HfPb2Si3N8 (C2)

This crystal was modelled from Ge3Si3N8 (C2; itself made from Si3N4 by substitution) by replacing Ge by Pb, then replacing 33.3% of the Pb by Hf in an ordered pattern.

PBEsol: plane-wave DFT (VASP), gave the structure
PET-MAD-S 1.6: machine-learned potential, relaxed for itself
SCAN: meta-GGA DFT (VASP), at the PBEsol geometry

Computing times, on virtual CPUs of a shared server
Method | k-points | One run
PBEsol (VASP) | 6×6×7 | 2.2 min on 4 CPUs
SCAN (VASP) | 6×6×7 | 7.2 min on 4 CPUs
PET-MAD-S 1.6 | n/a | under 1 s on 1 CPU
One run is the wall time to compute the 14-atom cell from scratch, at fixed geometry with those k-points, plus any analysis of its bands, orbitals and charges, which differs between methods.

Spin-orbit coupling is left out of the properties listed below, though the crystal holds Pb.

Method | Band gap (eV) | Formation energy (eV/atom) | Volume per atom (Å³) | Bulk modulus (GPa)
PBEsol | 0.16 | −0.465 | 12.54 | n/a
PET-MAD-S 1.6 | n/a | −0.476 | 12.64 | 149
SCAN | 0.32 | n/a | n/a | n/a

In GPAW, PBEsol gives a formation energy of −0.402 eV/atom.

At 0 K, PET-MAD-S 1.6 finds no imaginary vibration at the zone centre.

The crystal is monoclinic (C2). Its primitive cell in extended XYZ format, in Å:
14
Lattice="5.1037 -3.5174 0.2534 5.1037 3.5174 0.2534 -4.8501 0 4.6477" pbc="T T T"
N 6.187 -1.46 1.308
N 3.941 -0.006 1.901
N 6.222 0.198 3.863
N -0.865 0.198 1.291
N -1.028 1.395 3.647
N 6.385 1.395 1.508
N 1.417 -0.006 3.253
N -0.83 -1.46 3.847
Si -0.278 -0.007 3.019
Si 5.635 -0.007 2.136
Si 5.104 -2.394 0.253
Hf 2.679 -1.435 2.577
Pb 3.287 1.794 0.98
Pb 2.07 1.794 4.174

Hf has 4 N at 2.02 to 2.04 Å; Si has 4 N at 1.71 to 1.84 Å; Pb has 4 N at 2.09 to 2.22 Å.